Relaxed structures: BaMnOsO6

Biaxial strain was applied to BaMnOsO6 in the (0001) plane. Positive strain is tensile. The atoms and the rest of the lattice relaxed, so that the only stress is the imposed one.

BaMnOsO6 (P312), -1.5% biaxial strain in the (0001) plane, spin-polarized, relaxed in r2SCAN (VASP):
{"group": "P312", "cell": {"a": 5.03, "c": 5.841}, "sites": [["Ba", "1e", "2/3", "1/3", 0], ["Mn", "1b", 0, 0, 0.5], ["O", "6l", 0.0464, 0.328, 0.6854], ["Os", "1d", "1/3", "2/3", 0.5]]}

BaMnOsO6 (P312), -1.5% biaxial strain in the (0001) plane, spin-polarized, relaxed in PBEsol (VASP) (doubtful):
{"group": "P312", "cell": {"a": 5.06, "c": 5.662}, "sites": [["Ba", "1e", "2/3", "1/3", 0], ["Mn", "1b", 0, 0, 0.5], ["O", "6l", 0.0541, 0.3272, 0.6887], ["Os", "1d", "1/3", "2/3", 0.5]]}

BaMnOsO6 (P312), -3% biaxial strain in the (0001) plane, spin-polarized, relaxed in r2SCAN (VASP):
{"group": "P312", "cell": {"a": 4.953, "c": 5.929}, "sites": [["Ba", "1e", "2/3", "1/3", 0], ["Mn", "1b", 0, 0, 0.5], ["O", "6l", 0.0419, 0.3272, 0.6841], ["Os", "1d", "1/3", "2/3", 0.5]]}

BaMnOsO6 (P312), -3% biaxial strain in the (0001) plane, spin-polarized, relaxed in PBEsol (VASP) (doubtful):
{"group": "P312", "cell": {"a": 4.983, "c": 5.758}, "sites": [["Ba", "1e", "2/3", "1/3", 0], ["Mn", "1b", 0, 0, 0.5], ["O", "6l", 0.05, 0.3266, 0.6877], ["Os", "1d", "1/3", "2/3", 0.5]]}

BaMnOsO6 (P312), -4.5% biaxial strain in the (0001) plane, spin-polarized, relaxed in r2SCAN (VASP):
{"group": "P312", "cell": {"a": 4.877, "c": 6.018}, "sites": [["Ba", "1e", "2/3", "1/3", 0], ["Mn", "1b", 0, 0, 0.5], ["O", "6l", 0.037, 0.3266, 0.6829], ["Os", "1d", "1/3", "2/3", 0.5]]}

BaMnOsO6 (P312), -4.5% biaxial strain in the (0001) plane, spin-polarized, relaxed in PBEsol (VASP) (doubtful):
{"group": "P312", "cell": {"a": 4.906, "c": 5.887}, "sites": [["Ba", "1e", "2/3", "1/3", 0], ["Mn", "1b", 0, 0, 0.5], ["O", "6l", 0.0398, 0.3258, 0.6844], ["Os", "1d", "1/3", "2/3", 0.5]]}

BaMnOsO6 (P312), -4.5% biaxial strain in the (0001) plane, other dimensions held, spin-polarized, relaxed in r2SCAN (VASP):
{"group": "P312", "cell": {"a": 4.877, "c": 5.75}, "sites": [["Ba", "1e", "2/3", "1/3", 0], ["Mn", "1b", 0, 0, 0.5], ["O", "6l", 0.0416, 0.326, 0.6909], ["Os", "1d", "1/3", "2/3", 0.5]]}

BaMnOsO6 (P312), -4.5% biaxial strain in the (0001) plane, other dimensions held, spin-polarized, relaxed in PBEsol (VASP) (doubtful):
{"group": "P312", "cell": {"a": 4.906, "c": 5.57}, "sites": [["Ba", "1e", "2/3", "1/3", 0], ["Mn", "1b", 0, 0, 0.5], ["O", "6l", 0.0514, 0.3253, 0.696], ["Os", "1d", "1/3", "2/3", 0.5]]}
